Computed properties of Cd4SSe2Te (I-42m)

The starting structure is a calculated one from the Alexandria database (agm004872436).

Method
r2SCAN: meta-GGA DFT (our DFT code), gave the structure
HSE06: hybrid DFT (our DFT code), relaxed for itself
PBEsol: plane-wave DFT (our DFT code), relaxed for itself

Computing times, on virtual CPUs of a shared AMD EPYC server
Method | k-points | One run
r2SCAN (our DFT code) | 6×6×6 | 90 s on 1 CPU
r2SCAN (VASP) | 6×6×6 | not given
PBEsol (our DFT code) | 6×6×6 | 68 s on 1 CPU
LAK (VASP) | 6×6×6 | not given
HSE06 (our DFT code) | 3×3×3 | 62 s on 2 CPUs
HISS+SOC (our DFT code) | 3×3×3 | 4 min on 6 CPUs
One run is the wall time to compute the 8-atom cell from scratch, at fixed geometry with those k-points, plus any analysis of its bands, orbitals and charges, which differs between methods. Semilocal runs correct the energies, forces and stresses of HSE06 (our DFT code) and HISS+SOC (our DFT code) for a coarse k-mesh, and a single run's time leaves them out.

Spin-orbit coupling is left out of the properties listed below, though the crystal holds Te. The formation energy's elemental references include the S8 molecule. The HSE06 k-mesh is coarse, which can put its gap about 0.1 eV off.

Properties
Property | Method and value
Band gap (eV) | r2SCAN gives 1.09, HSE06 gives 1.51, PBEsol gives 0.56
Formation energy (eV/atom) | r2SCAN gives −0.719, HSE06 gives −0.719, PBEsol gives −0.531
Volume per atom (Å³) | r2SCAN gives 29.38, HSE06 gives 29.50, PBEsol gives 28.58
Bulk modulus (GPa) | PBEsol gives 51
Harmonic-mean electron mass (m_e) | r2SCAN gives 0.103, HSE06 gives 0.116, PBEsol gives 0.061
Harmonic-mean hole mass (m_e) | r2SCAN gives 0.27, HSE06 gives 0.30, PBEsol gives 0.17

In r2SCAN the gap is direct; the valence edge is mainly Se p and Te p.

Stability
At 0 K, r2SCAN finds no imaginary vibration at the zone centre.

Structure
The crystal is tetragonal (I-42m). Its primitive cell in extended XYZ format, in Å:
8
Lattice="-3.0887 3.0887 6.1591 3.0887 -3.0887 6.1591 3.0887 3.0887 -6.1591" pbc="T T T"
S 0 0 6.159
Se 3.089 0 3.08
Se 0 3.089 3.08
Cd 1.433 -1.433 4.6
Cd 1.656 1.656 1.559
Cd -1.433 1.433 4.6
Cd 1.433 1.433 7.718
Te 0 0 0

Cd has 1 S at 2.56, 2 Se at 2.67 and 1 Te at 2.81 Å.